Relaxed structures: SrZrO3

In SrZrO3, every Sr atom was replaced by Ca or Pb. Each began in the structure of SrZrO3, and the atoms and the lattice relaxed within its symmetry.

CaZrO3 (Pm-3m), unstable to distortion according to a learned potential, relaxed in PBE (GPAW):
{"group": "Pm-3m", "cell": {"a": 4.128}, "sites": [["Ca", "1b", 0.5, 0.5, 0.5], ["O", "3d", 0, 0, 0.5], ["Zr", "1a", 0, 0, 0]]}

CaZrO3 (Pm-3m), held on the lattice of SrZrO3, relaxed in PBE (GPAW):
{"group": "Pm-3m", "cell": {"a": 4.165}, "sites": [["Ca", "1b", 0.5, 0.5, 0.5], ["O", "3d", 0, 0, 0.5], ["Zr", "1a", 0, 0, 0]]}

CaZrO3 (Pm-3m), held on the lattice of SrZrO3, relaxed in PBEsol (VASP):
{"group": "Pm-3m", "cell": {"a": 4.134}, "sites": [["Ca", "1b", 0.5, 0.5, 0.5], ["O", "3d", 0, 0, 0.5], ["Zr", "1a", 0, 0, 0]]}
